Orthorhombic Cu2SiO3 from first principles

Cu2SiO3 was built from Li2SiO3 (Cmc21) by replacing Li by Cu.

Method
The geometry is from PBE (our DFT code, 420 eV cutoff) under symmetry constraints. Single-point runs followed with the hybrid HSE03 (VASP). Values from the machine-learned potential SevenNet-l3i5 follow a separate relaxation.

Computing times, on virtual CPUs of a shared Intel Xeon (Granite Rapids) server
Method | k-points | One run
PBE (our DFT code) | 6×6×6 | 3.6 min on 1 CPU
HSE03 (VASP) | 3×3×3 | not given
SevenNet-l3i5 | n/a | 1 s on 1 CPU
One run is the wall time to compute the 12-atom cell from scratch, at fixed geometry with those k-points, plus any analysis of its bands, orbitals and charges, which differs between methods.

An atom moved by 0.8 Å as the cell relaxed, so its bonds may not be those that it was built with.

Properties
Band gap (eV): PBE gives 1.30, HSE03 gives 2.63
Formation energy (eV/atom): PBE gives −1.439, SevenNet-l3i5 gives −1.454
Volume per atom (Å³): PBE gives 12.61, SevenNet-l3i5 gives 12.57
Bulk modulus (GPa): PBE gives 55, SevenNet-l3i5 gives 51
Harmonic-mean electron mass (m_e): PBE gives 0.733
Shear modulus (GPa): PBE gives 17, SevenNet-l3i5 gives 18
Highest TO phonon at Γ (cm⁻¹): PBE gives 1007, SevenNet-l3i5 gives 1021

In PBE the gap is indirect; the valence edge is mainly Cu d. The force field rigid-ion Morse has no result, as it relaxes the crystal to another structure.

Stability
At 0 K, PBE finds no imaginary vibration at the zone centre.

Structure
data_Cu2SiO3
_symmetry_space_group_name_H-M 'Cmc21'
_symmetry_Int_Tables_number 36
_cell_length_a 10.902
_cell_length_b 5.348
_cell_length_c 5.189
_cell_angle_alpha 90
_cell_angle_beta 90
_cell_angle_gamma 90
loop_
_atom_site_label
_atom_site_fract_x
_atom_site_fract_y
_atom_site_fract_z
Cu1 0.2616 0.0885 0.0306
O1 0 0.0781 0.677
O2 0.127 0.3186 0.0377
Si1 0 0.1655 0.9816

Si has 4 O at 1.63 to 1.65 Å.